Relaxed structures: ScRh2CoB

In ScRh2CoB, one Rh atom in 12 was replaced by Mn or Ni. All runs used one cell of 30 atoms, in which the atoms and the lattice relaxed.

ScRh2CoB (P4/mmm), spin-polarized, relaxed in r2SCAN:
{"group": "P4/mmm", "cell": {"a": 4.09, "c": 3.89}, "sites": [["B", "1d", 0.5, 0.5, 0.5], ["Co", "1c", 0.5, 0.5, 0], ["Rh", "2e", 0, 0.5, 0.5], ["Sc", "1a", 0, 0, 0]]}

Mn substituting for Rh in ScRh2CoB (P4/mmm), 1 in 12, spin-polarized, relaxed in r2SCAN:
{"group": "C2/m", "cell": {"a": 11.313, "b": 8.134, "c": 8.804, "beta": 105.83}, "sites": [["B", "4h", 0, 0.2559, 0.5], ["B", "8j", 0.1667, 0.25, 0.1675], ["Co", "4e", 0.25, 0.25, 0], ["Co", "8j", 0.0835, 0.2545, 0.3346], ["Mn", "2d", 0, 0.5, 0.5], ["Rh", "2c", 0, 0, 0.5], ["Rh", "4g", 0, 0.2492, 0], ["Rh", "4i", 0.1654, 0.5, 0.1655], ["Rh", "4i", 0.1661, 0, 0.1661], ["Rh", "8j", 0.1665, 0.2525, 0.6668], ["Sc", "4i", 0.0831, 0, 0.8321], ["Sc", "4i", 0.0848, 0.5, 0.8377], ["Sc", "4i", 0.2456, 0, 0.4997]]}

Mn substituting for Rh in ScRh2CoB (P4/mmm), 1 in 12, spin-polarized, relaxed in PBEsol:
{"group": "C2/m", "cell": {"a": 11.221, "b": 8.079, "c": 8.732, "beta": 105.73}, "sites": [["B", "4h", 0, 0.2557, 0.5], ["B", "8j", 0.1667, 0.25, 0.1676], ["Co", "4e", 0.25, 0.25, 0], ["Co", "8j", 0.083, 0.2551, 0.3345], ["Mn", "2d", 0, 0.5, 0.5], ["Rh", "2c", 0, 0, 0.5], ["Rh", "4g", 0, 0.2495, 0], ["Rh", "4i", 0.1654, 0.5, 0.1663], ["Rh", "4i", 0.1659, 0, 0.1652], ["Rh", "8j", 0.1666, 0.2522, 0.6664], ["Sc", "4i", 0.0836, 0, 0.8325], ["Sc", "4i", 0.0853, 0.5, 0.8374], ["Sc", "4i", 0.2463, 0, 0.4991]]}

Ni substituting for Rh in ScRh2CoB (P4/mmm), 1 in 12, spin-polarized, relaxed in r2SCAN:
{"group": "C2/m", "cell": {"a": 11.283, "b": 8.118, "c": 8.779, "beta": 105.74}, "sites": [["B", "4h", 0, 0.2589, 0.5], ["B", "8j", 0.1669, 0.2498, 0.1673], ["Co", "4e", 0.25, 0.25, 0], ["Co", "8j", 0.0832, 0.2525, 0.3342], ["Ni", "2d", 0, 0.5, 0.5], ["Rh", "2c", 0, 0, 0.5], ["Rh", "4g", 0, 0.2515, 0], ["Rh", "4i", 0.1658, 0, 0.1669], ["Rh", "4i", 0.1665, 0.5, 0.1664], ["Rh", "8j", 0.1659, 0.2512, 0.6654], ["Sc", "4i", 0.0829, 0, 0.8326], ["Sc", "4i", 0.0838, 0.5, 0.8331], ["Sc", "4i", 0.249, 0, 0.4996]]}

Ni substituting for Rh in ScRh2CoB (P4/mmm), 1 in 12, spin-polarized, relaxed in PBEsol:
{"group": "C2/m", "cell": {"a": 11.203, "b": 8.059, "c": 8.722, "beta": 105.82}, "sites": [["B", "4h", 0, 0.2585, 0.5], ["B", "8j", 0.1668, 0.2498, 0.1673], ["Co", "4e", 0.25, 0.25, 0], ["Co", "8j", 0.0832, 0.2522, 0.3342], ["Ni", "2d", 0, 0.5, 0.5], ["Rh", "2c", 0, 0, 0.5], ["Rh", "4g", 0, 0.2517, 0], ["Rh", "4i", 0.1658, 0, 0.1665], ["Rh", "4i", 0.1667, 0.5, 0.1662], ["Rh", "8j", 0.1661, 0.2508, 0.6655], ["Sc", "4i", 0.0829, 0, 0.8326], ["Sc", "4i", 0.0834, 0.5, 0.8325], ["Sc", "4i", 0.2495, 0, 0.4997]]}
